CrNi4Tl (P3m1)

The starting structure is that of MnCu4In (Cmc21), with Cu replaced by Ni, Mn replaced by Cr, and In replaced by Tl.

Method
VASP relaxed the atoms and the lattice in PBE, with PBE PAW potentials (Cr_pv, Ni_pv, Tl_d), a 520 eV cutoff, Gaussian smearing of 0.1 eV and 6×6×2 k-points along the computed cell's own vectors. The spins are collinear and spin–orbit coupling is left out, so no moment has an orbital part. An atom's moment is the part within a sphere round it, so the atoms' moments needn't add up to the cell's. In a test, such moments on V to Ni lay typically 0.2 to 0.4 μB from measured ordered moments. In a test, a search of spin orders like the one below ended with antiparallel spins for three in four known antiferromagnets, and with parallel ones for seven in eight ferromagnets.

Computing times, on virtual CPUs of a shared server
Method | k-points | Work | Runs | Total CPU time
PBE (VASP) | 6×6×2 | 1 cell of 24 atoms, relaxed | 8 | 8.5 h
A total includes any relaxation, mostly from another method's geometry, and further runs for band edges, spin states, other properties or references, whose cells and meshes can differ.

The relaxed crystal lies within 0.1 Å of the higher symmetry P63mc. In a test of crystals so near a higher symmetry, about one in twenty had stopped over 1 meV per atom short of its minimum. The PBE formation energy is against the pure elements, each relaxed by the same method, and has no fitted corrections. In a test on known compounds, such values lay typically 0.05 eV per atom from measured enthalpies, and over 0.18 in one case of ten.

Structure
The crystal is trigonal (P3m1). Its 24-atom cell in extended XYZ format, in Å:
24
Lattice="2.4157 -4.1841 0 2.4157 4.1841 0 0 0 15.6583" pbc="T T T"
Cr 2.416 1.395 4.418
Cr 2.416 -1.395 0.491
Cr 2.416 1.395 12.247
Cr 2.416 -1.395 8.321
Ni 2.416 -2.773 5.875
Ni 3.609 -0.706 5.875
Ni 1.222 -0.706 5.875
Ni 2.416 2.777 1.962
Ni 1.219 0.704 1.962
Ni 3.613 0.704 1.962
Ni 0 0 3.923
Ni 0 0 0.002
Ni 2.416 -2.773 13.704
Ni 3.609 -0.706 13.704
Ni 1.222 -0.706 13.704
Ni 2.416 2.777 9.791
Ni 1.219 0.704 9.791
Ni 3.613 0.704 9.791
Ni 0 0 11.752
Ni 0 0 7.831
Tl 2.416 1.395 7.351
Tl 2.416 -1.395 3.424
Tl 2.416 1.395 15.18
Tl 2.416 -1.395 11.253

Spin moments in μB, in the same order of atoms:
PBE: 3.21 3.22 −3.21 −3.22 0.06 0.06 0.06 0.19 0.19 0.19 0.44 0.05 −0.06 −0.06 −0.06 −0.19 −0.19 −0.19 −0.44 −0.05 0.00 −0.03 0.00 0.03

Results
Net spin moment of the 24-atom cell: PBE gives 0.00 μB
Formation energy: PBE gives 0.196 eV/atom
Volume: PBE gives 13.19 Å³ per atom

In PBE the state given has antiparallel spins that cancel, and no gap or one of under 0.1 eV. Its spins started with sizes of 3 μB on Cr and 1.5 μB on some of the Ni. The cell was doubled to hold this order. The crystal was first relaxed from a start with parallel spins, and two other patterns of signs were then tried at that geometry. The lower lay 5 meV per atom of Cr or Ni below the first state, so it was relaxed in its turn and is the one given. The first had parallel spins, with a net moment of 19.00 μB for this cell. So small a difference leaves the true order open. The relaxation kept the symmetry of the atoms and their starting spins. Any distortions of under 0.02 Å were then averaged out. The crystal started in the space group Cmc21 and ended in P3m1. That change may belong to this one state at 0 K, and need not be seen in a sample.

As the formation energy is positive, the crystal is unstable against its elements in this method.